Relaxed structures: ZrIr2In

Films of ZrIr2In with (100) faces were cut to different thicknesses. Each has the bulk's composition, and bare surfaces. Indices refer to the conventional cell of the ordered crystal (I4/mmm). On the tetragonal axes of the simpler crystal in which Zr and In aren't told apart, (100) is of the type {110}. The in-plane lattice was held at the bulk's, and all atoms relaxed.

ZrIr2In (I4/mmm), relaxed in r2SCAN+D3(BJ)-ATM:
{"group": "I4/mmm", "cell": {"a": 4.318, "c": 7.281}, "sites": [["In", "2b", 0, 0, 0.5], ["Ir", "4d", 0, 0.5, 0.25], ["Zr", "2a", 0, 0, 0]]}

The (100) surface of ZrIr2In (I4/mmm), 4.3 Å film, relaxed in r2SCAN:
8
Lattice="4.3284 0 0 0 7.2959 0 0 0 15.1448" pbc="T T F"
In 2.164 0 6.059
Zr 2.164 3.648 6.551
Ir 0 1.629 6.663
Ir 0 5.667 6.663
Ir 2.164 2.019 8.482
Ir 2.164 5.277 8.482
Zr 0 0 8.593
In 0 3.648 9.085

The (100) surface of ZrIr2In (I4/mmm), 4.3 Å film, relaxed in PBEsol:
8
Lattice="4.2877 0 0 0 7.302 0 0 0 15.1448" pbc="T T F"
In 2.144 0 6.128
Zr 2.144 3.651 6.559
Ir 0 1.744 6.693
Ir 0 5.557 6.693
Ir 2.144 1.906 8.452
Ir 2.144 5.395 8.452
Zr 0 0 8.586
In 0 3.651 9.017

The (100) surface of ZrIr2In (I4/mmm), 4.3 Å film, relaxed in r2SCAN+D3(BJ)-ATM:
8
Lattice="4.3179 0 0 0 7.2804 0 0 0 15.1448" pbc="T T F"
In 2.159 0 6.064
Zr 2.159 3.64 6.55
Ir 0 1.64 6.663
Ir 0 5.64 6.663
Ir 2.159 2 8.482
Ir 2.159 5.28 8.482
Zr 0 0 8.595
In 0 3.64 9.081

The (100) surface of ZrIr2In (I4/mmm), 6.4 Å film, relaxed in r2SCAN:
12
Lattice="4.3284 0 0 0 7.2959 0 0 0 17.2896" pbc="T T F"
In 2.164 0 6.061
Zr 2.164 3.648 6.488
Ir 0 1.747 6.667
Ir 0 5.549 6.667
Zr 0 0 8.645
Ir 2.164 1.895 8.645
In 0 3.648 8.645
Ir 2.164 5.401 8.645
Ir 0 1.747 10.623
Ir 0 5.549 10.623
Zr 2.164 3.648 10.802
In 2.164 0 11.228

The (100) surface of ZrIr2In (I4/mmm), 6.4 Å film, relaxed in PBEsol:
12
Lattice="4.2877 0 0 0 7.302 0 0 0 17.2896" pbc="T T F"
In 2.144 0 6.111
Zr 2.144 3.651 6.5
Ir 0 1.76 6.687
Ir 0 5.542 6.687
Zr 0 0 8.645
Ir 2.144 1.893 8.645
In 0 3.651 8.645
Ir 2.144 5.409 8.645
Ir 0 1.76 10.602
Ir 0 5.542 10.602
Zr 2.144 3.651 10.79
In 2.144 0 11.179

The (100) surface of ZrIr2In (I4/mmm), 6.4 Å film, relaxed in r2SCAN+D3(BJ)-ATM:
12
Lattice="4.3179 0 0 0 7.2804 0 0 0 17.2896" pbc="T T F"
In 2.159 0 6.065
Zr 2.159 3.64 6.485
Ir 0 1.745 6.667
Ir 0 5.536 6.667
Zr 0 0 8.645
Ir 2.159 1.888 8.645
In 0 3.64 8.645
Ir 2.159 5.392 8.645
Ir 0 1.745 10.623
Ir 0 5.536 10.623
Zr 2.159 3.64 10.804
In 2.159 0 11.225

The (100) surface of ZrIr2In (I4/mmm), 8.6 Å film, relaxed in r2SCAN:
16
Lattice="4.3284 0 0 0 7.2959 0 0 0 19.4344" pbc="T T F"
In 2.164 0 6.064
Zr 2.164 3.648 6.476
Ir 0 1.75 6.667
Ir 0 5.546 6.667
Zr 0 0 8.621
Ir 2.164 1.848 8.613
Ir 2.164 5.447 8.613
In 0 3.648 8.659
In 2.164 0 10.776
Ir 0 1.799 10.822
Zr 2.164 3.648 10.813
Ir 0 5.496 10.822
Ir 2.164 1.898 12.768
Ir 2.164 5.398 12.768
Zr 0 0 12.958
In 0 3.648 13.37

The (100) surface of ZrIr2In (I4/mmm), 8.6 Å film, relaxed in PBEsol:
16
Lattice="4.2877 0 0 0 7.302 0 0 0 19.4344" pbc="T T F"
In 2.144 0 6.116
Zr 2.144 3.651 6.495
Ir 0 1.77 6.697
Ir 0 5.532 6.697
Zr 0 0 8.628
Ir 2.144 1.85 8.62
Ir 2.144 5.452 8.62
In 0 3.651 8.68
In 2.144 0 10.755
Ir 0 1.801 10.814
Zr 2.144 3.651 10.806
Ir 0 5.501 10.814
Ir 2.144 1.881 12.737
Ir 2.144 5.421 12.737
Zr 0 0 12.939
In 0 3.651 13.319

The (100) surface of ZrIr2In (I4/mmm), 8.6 Å film, relaxed in r2SCAN+D3(BJ)-ATM:
16
Lattice="4.3179 0 0 0 7.2804 0 0 0 19.4344" pbc="T T F"
In 2.159 0 6.07
Zr 2.159 3.64 6.476
Ir 0 1.747 6.67
Ir 0 5.533 6.67
Zr 0 0 8.625
Ir 2.159 1.843 8.616
Ir 2.159 5.437 8.616
In 0 3.64 8.66
In 2.159 0 10.775
Ir 0 1.797 10.818
Zr 2.159 3.64 10.809
Ir 0 5.484 10.818
Ir 2.159 1.893 12.765
Ir 2.159 5.387 12.765
Zr 0 0 12.958
In 0 3.64 13.365
